Computed properties of FeNiGeSi (P21)

The starting structure is that of CoSi (P2_13), with half of the Si replaced by Ge and Co replaced by equal parts of Fe and Ni in one ordered arrangement.

PBE: plane-wave DFT (GPAW), gave the structure
SevenNet-0: machine-learned potential, relaxed for itself

Computing times, on virtual CPUs of a shared server
Method | k-points | One run
PBE (GPAW) | 6×5×5 | 2.3 min on 4 CPUs
SevenNet-0 | n/a | under 1 s on 1 CPU
One run is the wall time to compute the 8-atom cell from scratch, at fixed geometry with those k-points, plus any analysis of its bands, orbitals and charges, which differs between methods.

The properties listed below are for a state with no moment on Fe or Ni.

The crystal is monoclinic (P21). Its primitive cell in POSCAR format:
FeNiGeSi
1.0
4.549 0 0.0419
0 4.6023 0
0.0419 0 4.5713
Si Fe Ni Ge
2 2 2 2
Direct
0.3497 0.6631 0.9049
0.6503 0.1631 0.0951
0.6413 0.3561 0.6248
0.3587 0.8561 0.3752
0.8584 0.637 0.098
0.1416 0.137 0.902
0.1605 0.3438 0.4148
0.8395 0.8438 0.5852

At 0 K, SevenNet-0 finds no imaginary vibration in a supercell of 64 atoms.

Property | Method and value
Formation energy (eV/atom) | PBE gives −0.314, SevenNet-0 gives −0.347
Volume per atom (Å³) | PBE gives 11.96, SevenNet-0 gives 11.93
Bulk modulus (GPa) | SevenNet-0 gives 150

It has no band gap in PBE.